Relaxed structures: In3GaTe3S

One point defect at a time was put into In3GaTe3S: S vacancy; Ga-on-S antisite; S-on-In antisite (4-fold site). The perfect cell has 32 atoms. Its lattice was held, and the atoms relaxed.

In3GaTe3S (Cm), relaxed in r2SCAN:
{"group": "Cm", "cell": {"a": 6.83, "b": 11.975, "c": 6.905, "beta": 119.05}, "sites": [["Ga", "2a", 0.2633, 0, 0.4927], ["In", "2a", 0.2781, 0.5, 0.4862], ["In", "4b", 0.4169, 0.2711, 0.9964], ["S", "2a", 0.4017, 0.5, 0.1974], ["Te", "2a", 0.215, 0, 0.849], ["Te", "4b", 0.004, 0.3266, 0.491]]}

In3GaTe3S (Cm), relaxed in PBEsol:
{"group": "Cm", "cell": {"a": 6.728, "b": 11.583, "c": 6.734, "beta": 119.37}, "sites": [["Ga", "2a", 0.2564, 0, 0.4946], ["In", "2a", 0.2672, 0.5, 0.4824], ["In", "4b", 0.442, 0.2726, 0.995], ["S", "2a", 0.3899, 0.5, 0.1857], ["Te", "2a", 0.2115, 0, 0.8637], ["Te", "4b", 0.4955, 0.1814, 0.4918]]}

In3GaTe3S (Cm), relaxed in r2SCAN+rVV10:
{"group": "Cm", "cell": {"a": 6.758, "b": 11.785, "c": 6.837, "beta": 119.36}, "sites": [["Ga", "2a", 0.2619, 0, 0.492], ["In", "2a", 0.277, 0.5, 0.4857], ["In", "4b", 0.4197, 0.2678, 0.9964], ["S", "2a", 0.3964, 0.5, 0.1917], ["Te", "2a", 0.2191, 0, 0.8551], ["Te", "4b", 0.0032, 0.3234, 0.4913]]}

A neutral S vacancy in In3GaTe3S (Cm), 32-atom cell, relaxed in r2SCAN:
31
Lattice="-6.8002 5.9875 5.9999 -6.8002 -5.9875 5.9999 6.8598 -5.9875 6.0733" pbc="T T T"
S -1.332 0 1.201
Te 1.885 -2.018 3.011
Te -1.462 0 5.052
In -0.382 -2.979 5.811
In -4.01 -2.684 6.026
In -4.01 2.684 6.026
S -4.748 0 7.244
In -2.751 -5.987 8.542
In 3.594 -5.987 8.896
In -6.59 0 8.944
Te 1.654 -8.033 8.993
Ga -6.61 -5.987 8.96
Te -4.915 -3.969 9.011
Te 1.654 -3.942 8.993
Te -8.481 -2.093 8.98
Te -1.64 -2.076 9
Ga -10.118 0 9.02
Te -8.481 2.093 8.98
Ga -3.304 0 9.064
Ga 0.005 -5.987 9.305
Te -11.656 0 11.152
Te -4.873 0 11.168
Te -1.458 -5.987 11.454
In -7.182 -3.008 11.811
In -3.718 -8.522 11.946
In -3.718 -3.453 11.946
In -0.461 -9.232 12.085
In -0.461 -2.743 12.085
S -4.727 -5.987 13.293
In -6.561 -5.987 15.028
Te -8.44 -3.911 15

A neutral S vacancy in In3GaTe3S (Cm), 32-atom cell, relaxed in PBEsol:
31
Lattice="-6.6986 5.7913 5.8328 -6.6986 -5.7913 5.8328 6.758 -5.7913 5.905" pbc="T T T"
Te 1.815 -2.042 2.909
Te -1.465 0 4.995
In -0.257 -2.982 5.7
In -3.741 -2.631 5.813
In -3.741 2.631 5.813
S -4.674 0 6.931
S 5.412 -5.791 7.001
In -2.776 -5.791 8.247
In -6.556 0 8.577
Ga -6.549 -5.791 8.708
In 3.519 -5.791 8.653
Te -4.883 -3.75 8.741
Te -8.413 -2.122 8.727
Te -8.413 2.122 8.727
Te 1.606 -7.858 8.758
Te 1.606 -3.725 8.758
Te -1.665 -2.103 8.774
Ga -10.012 0 8.766
Ga -3.301 0 8.801
Ga -0.057 -5.791 9.022
Te -11.516 0 10.941
Te -4.906 0 10.897
Te -1.495 -5.791 11.211
In -6.956 -2.809 11.533
In -3.609 -8.314 11.652
In -3.609 -3.268 11.652
In -0.307 -8.911 11.761
In -0.307 -2.672 11.761
S -4.712 -5.791 12.87
In -6.512 -5.791 14.616
Te -8.364 -3.689 14.607

A neutral Ga-on-S antisite in In3GaTe3S (Cm), 32-atom cell, relaxed in r2SCAN:
32
Lattice="-6.8002 5.9875 5.9999 -6.8002 -5.9875 5.9999 6.8598 -5.9875 6.0733" pbc="T T T"
S -1.025 0 1.337
In -2.929 0 2.951
Te 1.901 -2.115 3.327
Te -1.367 0 5.271
In -2.021 -3.56 6.031
In 3.006 -2.852 6.091
In -4.789 -2.746 6.07
In -4.789 2.746 6.07
Ga -1.104 -5.987 6.816
S -4.618 0 7.266
In -2.971 -5.987 8.776
Ga 0.396 -5.987 8.757
Te 2.08 -8.113 8.938
Te 2.08 -3.861 8.938
Te -1.362 -2.095 8.861
Ga -9.866 0 8.898
Ga -3.006 0 8.94
Te -8.211 -2.078 8.976
Te -8.211 2.078 8.976
In -6.332 0 9.125
Ga -6.509 -5.987 9.243
Te -4.899 -3.873 9.327
Te -1.067 -5.987 11.036
Te -11.489 0 10.994
Te -4.435 0 11.188
In -0.853 -8.958 11.996
In -0.853 -3.017 11.996
In -8.821 -2.428 12.031
In -3.794 -3.136 12.091
S -4.403 -5.987 13.12
In -6.287 -5.987 14.8
Te -8.162 -3.893 14.861

A neutral Ga-on-S antisite in In3GaTe3S (Cm), 32-atom cell, relaxed in PBEsol:
32
Lattice="-6.6986 5.7913 5.8328 -6.6986 -5.7913 5.8328 6.758 -5.7913 5.905" pbc="T T T"
S -1.053 0 1.193
In -2.935 0 2.861
Te 1.879 -2.114 3.172
Te -1.332 0 5.158
In -1.94 -3.352 5.846
In -4.7 -2.655 5.935
In 2.975 -2.71 5.929
In -4.7 2.655 5.935
Ga -0.896 -5.791 6.442
S -4.54 0 7.018
In -2.856 -5.791 8.42
Ga 0.329 -5.791 8.586
Te 2.011 -7.933 8.722
Te 2.011 -3.65 8.722
Te -8.108 -2.099 8.701
Te -1.352 -2.102 8.654
Ga -9.725 0 8.652
Te -8.108 2.099 8.701
Ga -2.983 0 8.752
Ga -6.396 -5.791 8.928
In -6.269 0 8.856
Te -4.82 -3.677 9.005
Te -1.116 -5.791 10.842
Te -11.294 0 10.79
Te -4.448 0 10.976
In -0.817 -8.8 11.677
In -0.817 -2.783 11.677
In -8.639 -2.439 11.678
In -3.724 -3.082 11.762
S -4.374 -5.791 12.7
In -6.199 -5.791 14.441
Te -8.051 -3.689 14.487

A neutral Ga-on-S antisite in In3GaTe3S (Cm), 32-atom cell, relaxed in r2SCAN+rVV10:
32
Lattice="-6.7456 5.8923 5.9423 -6.7456 -5.8923 5.9423 6.7702 -5.8923 5.976" pbc="T T T"
S -1.044 0 1.268
In -2.924 0 2.923
Te 1.881 -2.111 3.247
Te -1.332 0 5.219
In -1.993 -3.46 5.964
In 2.947 -2.789 6.01
In -4.756 -2.711 6.01
In -4.756 2.711 6.01
Ga -1.047 -5.892 6.665
S -4.592 0 7.157
In -2.925 -5.892 8.635
Ga 0.337 -5.892 8.68
Te 2.017 -8.021 8.834
Te 2.017 -3.764 8.834
Te -1.378 -2.095 8.771
Ga -9.79 0 8.81
Te -8.155 -2.082 8.882
Ga -3.008 0 8.855
Te -8.155 2.082 8.882
In -6.298 0 9.017
Ga -6.45 -5.892 9.108
Te -4.865 -3.781 9.189
Te -11.398 0 10.913
Te -1.1 -5.892 10.956
Te -4.434 0 11.098
In -0.882 -8.884 11.87
In -0.882 -2.9 11.87
In -8.738 -2.432 11.906
In -3.798 -3.103 11.952
S -4.409 -5.892 12.922
In -6.269 -5.892 14.622
Te -8.123 -3.798 14.713

A neutral S-on-In antisite (4-fold site) in In3GaTe3S (Cm), 32-atom cell, relaxed in r2SCAN:
32
Lattice="-6.8002 5.9875 5.9999 -6.8002 -5.9875 5.9999 6.8598 -5.9875 6.0733" pbc="T T T"
S -1.416 0 1.262
Te 1.677 -1.898 3.217
Ga -0.196 0 3.201
Te -1.807 0 5.204
In -3.832 -2.638 5.939
In -3.832 2.638 5.939
In 0.076 -3.679 6.139
S -1.031 -5.987 7.009
S -4.808 0 7.161
S -3.786 -5.987 8.405
Te -1.629 -2.117 8.807
Ga -3.229 0 8.836
In 3.489 -5.987 8.897
In -6.571 0 8.93
Te 1.679 -8.101 9.021
Te 1.679 -3.874 9.021
Ga -0.034 -5.987 9.052
Te -8.432 -2.096 9.132
Ga -10.086 0 9.088
Te -8.432 2.096 9.132
Te -5.123 -4.09 9.217
Te -4.662 0 11.048
Te -11.795 0 11.073
Te -1.346 -5.987 11.289
In -3.523 -8.259 11.947
In -3.523 -3.716 11.947
In -0.506 -9.259 12.076
In -0.506 -2.716 12.076
In -6.724 -2.308 12.139
S -4.614 -5.987 13.268
Te -8.429 -3.87 14.807
In -6.578 -5.987 14.896

A neutral S-on-In antisite (4-fold site) in In3GaTe3S (Cm), 32-atom cell, relaxed in PBEsol:
32
Lattice="-6.6986 5.7913 5.8328 -6.6986 -5.7913 5.8328 6.758 -5.7913 5.905" pbc="T T T"
Te 1.676 -1.941 3.009
Ga -0.138 0 3.007
Te -1.667 0 5.109
In -3.674 -2.633 5.801
In -3.674 2.633 5.801
In -0.053 -3.395 5.937
S -1.096 -5.791 6.839
S -4.707 0 6.871
S 5.326 -5.791 7.013
S -3.591 -5.791 8.149
Te -1.63 -2.139 8.631
In -6.509 0 8.601
Ga -3.209 0 8.624
In 3.454 -5.791 8.677
Te 1.65 -7.91 8.815
Te -5.023 -3.85 8.841
Te 1.65 -3.672 8.815
Te -8.344 -2.125 8.844
Ga -9.974 0 8.784
Te -8.344 2.125 8.844
Ga -0.052 -5.791 8.865
Te -4.685 0 10.803
Te -11.593 0 10.873
Te -1.357 -5.791 11.119
In -3.522 -8.178 11.645
In -3.522 -3.404 11.645
In -0.33 -8.9 11.74
In -0.33 -2.682 11.74
In -6.752 -2.397 11.77
S -4.623 -5.791 12.829
In -6.495 -5.791 14.525
Te -8.329 -3.652 14.464

A neutral S-on-In antisite (4-fold site) in In3GaTe3S (Cm), 32-atom cell, relaxed in r2SCAN+rVV10:
32
Lattice="-6.7456 5.8923 5.9423 -6.7456 -5.8923 5.9423 6.7702 -5.8923 5.976" pbc="T T T"
Te 1.675 -1.91 3.119
Ga -0.174 0 3.127
Te -1.731 0 5.172
In -3.815 -2.649 5.892
In -3.815 2.649 5.892
In -0.001 -3.536 6.052
S -1.047 -5.892 6.896
S -4.786 0 7.044
S 5.359 -5.892 7.178
S -3.707 -5.892 8.296
Te -1.643 -2.128 8.717
Ga -3.227 0 8.736
In 3.449 -5.892 8.788
In -6.527 0 8.832
Te 1.648 -8.003 8.924
Ga -0.061 -5.892 8.946
Te 1.648 -3.782 8.924
Te -8.372 -2.103 9.044
Ga -10.013 0 8.982
Te -8.372 2.103 9.044
Te -5.071 -3.983 9.061
Te -11.681 0 11
Te -4.636 0 10.951
Te -1.386 -5.892 11.172
In -3.575 -8.226 11.824
In -3.575 -3.559 11.824
In -0.502 -9.052 11.924
In -0.502 -2.733 11.924
In -6.746 -2.356 11.995
S -4.635 -5.892 13.073
In -6.556 -5.892 14.731
Te -8.388 -3.764 14.659
